Relaxed structures: FeCoPI

Biaxial strain was applied to a sheet of FeCoPI in its plane. Positive strain is tensile. Only the atoms relaxed in the strained cells.

A sheet of FeCoPI, relaxed in r2SCAN (VASP) (doubtful):
4
Lattice="3.7678 0 0 0 3.7096 0 0 0 15.7539" pbc="T T F"
P 0 1.855 6.549
Fe 0 0 7.641
Co 1.884 1.855 7.584
I 1.884 0 9.223

A sheet of FeCoPI, relaxed in PBEsol (GPAW) (doubtful):
4
Lattice="3.7622 0 0 0 3.6883 0 0 0 15.7539" pbc="T T F"
P 0 1.844 6.525
Fe 0 0 7.649
Co 1.881 1.844 7.578
I 1.881 0 9.244

A sheet of FeCoPI, relaxed in LDA (Quantum ESPRESSO) (doubtful):
4
Lattice="3.7058 0 0 0 3.6393 0 0 0 15.7539" pbc="T T F"
P 0 1.82 6.546
Co 1.853 1.82 7.593
Fe 0 0 7.65
I 1.853 0 9.208

A sheet of FeCoPI, relaxed in optB88-vdW (SIESTA) (doubtful):
4
Lattice="3.8298 0 0 0 3.7128 0 0 0 15.7539" pbc="T T F"
P 0 1.856 6.492
Co 1.915 1.856 7.529
Fe 0 0 7.651
I 1.915 0 9.326

A sheet of FeCoPI, +1% biaxial strain in its plane, relaxed in r2SCAN (VASP) (doubtful):
4
Lattice="3.8059 0 0 0 3.7469 0 0 0 15.7539" pbc="T T F"
P 0 1.873 6.569
Fe 0 0 7.637
Co 1.903 1.873 7.583
I 1.903 0 9.208

A sheet of FeCoPI, +1% biaxial strain in its plane, relaxed in PBEsol (GPAW):
4
Lattice="3.7998 0 0 0 3.7255 0 0 0 15.7539" pbc="T T F"
P 0 1.863 6.546
Fe 0 0 7.646
Co 1.9 1.863 7.579
I 1.9 0 9.226

A sheet of FeCoPI, +1% biaxial strain in its plane, relaxed in LDA (Quantum ESPRESSO):
4
Lattice="3.744 0 0 0 3.6765 0 0 0 15.7539" pbc="T T F"
P 0 1.838 6.566
Fe 0 0 7.647
Co 1.872 1.838 7.593
I 1.872 0 9.191

A sheet of FeCoPI, +1% biaxial strain in its plane, relaxed in optB88-vdW (SIESTA):
4
Lattice="3.8675 0 0 0 3.7508 0 0 0 15.7539" pbc="T T F"
P 0 1.875 6.513
Co 1.934 1.875 7.531
Fe 0 0 7.646
I 1.934 0 9.307

A sheet of FeCoPI, +2% biaxial strain in its plane, relaxed in r2SCAN (VASP) (doubtful):
4
Lattice="3.8436 0 0 0 3.784 0 0 0 15.7539" pbc="T T F"
P 0 1.892 6.589
Fe 0 0 7.633
Co 1.922 1.892 7.582
I 1.922 0 9.193

A sheet of FeCoPI, +2% biaxial strain in its plane, relaxed in PBEsol (GPAW):
4
Lattice="3.8374 0 0 0 3.7624 0 0 0 15.7539" pbc="T T F"
P 0 1.881 6.568
Fe 0 0 7.642
Co 1.919 1.881 7.579
I 1.919 0 9.209

A sheet of FeCoPI, +2% biaxial strain in its plane, relaxed in LDA (Quantum ESPRESSO):
4
Lattice="3.7811 0 0 0 3.7129 0 0 0 15.7539" pbc="T T F"
P 0 1.856 6.587
Fe 0 0 7.644
Co 1.891 1.856 7.592
I 1.891 0 9.174

A sheet of FeCoPI, +2% biaxial strain in its plane, relaxed in optB88-vdW (SIESTA):
4
Lattice="3.9058 0 0 0 3.788 0 0 0 15.7539" pbc="T T F"
P 0 1.894 6.534
Co 1.953 1.894 7.533
Fe 0 0 7.641
I 1.953 0 9.288

A sheet of FeCoPI, +3% biaxial strain in its plane, relaxed in r2SCAN (VASP) (doubtful):
4
Lattice="3.8813 0 0 0 3.8211 0 0 0 15.7539" pbc="T T F"
P 0 1.911 6.609
Fe 0 0 7.629
Co 1.941 1.911 7.581
I 1.941 0 9.178

A sheet of FeCoPI, +3% biaxial strain in its plane, relaxed in PBEsol (GPAW):
4
Lattice="3.875 0 0 0 3.7993 0 0 0 15.7539" pbc="T T F"
P 0 1.9 6.589
Fe 0 0 7.637
Co 1.938 1.9 7.578
I 1.938 0 9.192

A sheet of FeCoPI, +3% biaxial strain in its plane, relaxed in LDA (Quantum ESPRESSO):
4
Lattice="3.8182 0 0 0 3.7493 0 0 0 15.7539" pbc="T T F"
P 0 1.875 6.608
Fe 0 0 7.64
Co 1.909 1.875 7.591
I 1.909 0 9.158

A sheet of FeCoPI, +3% biaxial strain in its plane, relaxed in optB88-vdW (SIESTA):
4
Lattice="3.9441 0 0 0 3.8251 0 0 0 15.7539" pbc="T T F"
P 0 1.913 6.555
Co 1.972 1.913 7.535
Fe 0 0 7.637
I 1.972 0 9.27
